Relaxed structures: BaGeTeO6

In BaGeTeO6, every Ge atom was replaced by Si or Sn. Each began in the structure of BaGeTeO6, and the atoms and the lattice relaxed within its symmetry.

BaGeTeO6 (P-6c2), relaxed in PBEsol (our DFT code):
{"group": "P-6c2", "cell": {"a": 5.122, "c": 11.556}, "sites": [["Ba", "2f", "2/3", "1/3", 0.25], ["Ge", "2a", 0, 0, 0], ["O", "12l", 0.0505, 0.329, 0.0948], ["Te", "2c", "1/3", "2/3", 0]]}

BaGeTeO6 (P-6c2), relaxed in vdW-DF2 (VASP):
{"group": "P-6c2", "cell": {"a": 5.281, "c": 11.785}, "sites": [["Ba", "2f", "2/3", "1/3", 0.25], ["Ge", "2a", 0, 0, 0], ["O", "12l", 0.0526, 0.3299, 0.0952], ["Te", "2c", "1/3", "2/3", 0]]}

BaGeTeO6 (P-6c2), relaxed in r2SCAN+D3(BJ)-ATM (our DFT code):
{"group": "P-6c2", "cell": {"a": 5.101, "c": 11.616}, "sites": [["Ba", "2f", "2/3", "1/3", 0.25], ["Ge", "2a", 0, 0, 0], ["O", "12l", 0.0512, 0.3294, 0.0934], ["Te", "2c", "1/3", "2/3", 0]]}

BaSiTeO6 (P-6c2), relaxed in PBEsol (our DFT code):
{"group": "P-6c2", "cell": {"a": 4.991, "c": 11.556}, "sites": [["Ba", "2f", "2/3", "1/3", 0.25], ["O", "12l", 0.0435, 0.3137, 0.0915], ["Si", "2a", 0, 0, 0], ["Te", "2c", "1/3", "2/3", 0]]}

BaSiTeO6 (P-6c2), relaxed in vdW-DF2 (VASP):
{"group": "P-6c2", "cell": {"a": 5.125, "c": 11.784}, "sites": [["Ba", "2f", "2/3", "1/3", 0.25], ["O", "12l", 0.0447, 0.3123, 0.0913], ["Si", "2a", 0, 0, 0], ["Te", "2c", "1/3", "2/3", 0]]}

BaSnTeO6 (P-6c2), relaxed in PBEsol (our DFT code):
{"group": "P-6c2", "cell": {"a": 5.355, "c": 11.442}, "sites": [["Ba", "2f", "2/3", "1/3", 0.25], ["O", "12l", 0.0573, 0.3512, 0.0982], ["Sn", "2a", 0, 0, 0], ["Te", "2c", "1/3", "2/3", 0]]}

BaSnTeO6 (P-6c2), relaxed in vdW-DF2 (VASP):
{"group": "P-6c2", "cell": {"a": 5.516, "c": 11.666}, "sites": [["Ba", "2f", "2/3", "1/3", 0.25], ["O", "12l", 0.0586, 0.3512, 0.0984], ["Sn", "2a", 0, 0, 0], ["Te", "2c", "1/3", "2/3", 0]]}

BaSnTeO6 (P-6c2), relaxed in r2SCAN+D3(BJ)-ATM (our DFT code):
{"group": "P-6c2", "cell": {"a": 5.341, "c": 11.484}, "sites": [["Ba", "2f", "2/3", "1/3", 0.25], ["O", "12l", 0.0586, 0.3516, 0.0969], ["Sn", "2a", 0, 0, 0], ["Te", "2c", "1/3", "2/3", 0]]}

BaSnTeO6 (P-6c2), held on the lattice of BaGeTeO6, relaxed in r2SCAN (our DFT code):
{"group": "P-6c2", "cell": {"a": 5.109, "c": 11.667}, "sites": [["Ba", "2f", "2/3", "1/3", 0.25], ["O", "12l", 0.0488, 0.3506, 0.0968], ["Sn", "2a", 0, 0, 0], ["Te", "2c", "1/3", "2/3", 0]]}

BaSnTeO6 (P-6c2), held on the lattice of BaGeTeO6, relaxed in PBEsol (our DFT code):
{"group": "P-6c2", "cell": {"a": 5.122, "c": 11.556}, "sites": [["Ba", "2f", "2/3", "1/3", 0.25], ["O", "12l", 0.0482, 0.3501, 0.0986], ["Sn", "2a", 0, 0, 0], ["Te", "2c", "1/3", "2/3", 0]]}

BaSnTeO6 (P-6c2), held on the lattice of BaGeTeO6, relaxed in vdW-DF2 (VASP):
{"group": "P-6c2", "cell": {"a": 5.281, "c": 11.785}, "sites": [["Ba", "2f", "2/3", "1/3", 0.25], ["O", "12l", 0.051, 0.3502, 0.0985], ["Sn", "2a", 0, 0, 0], ["Te", "2c", "1/3", "2/3", 0]]}
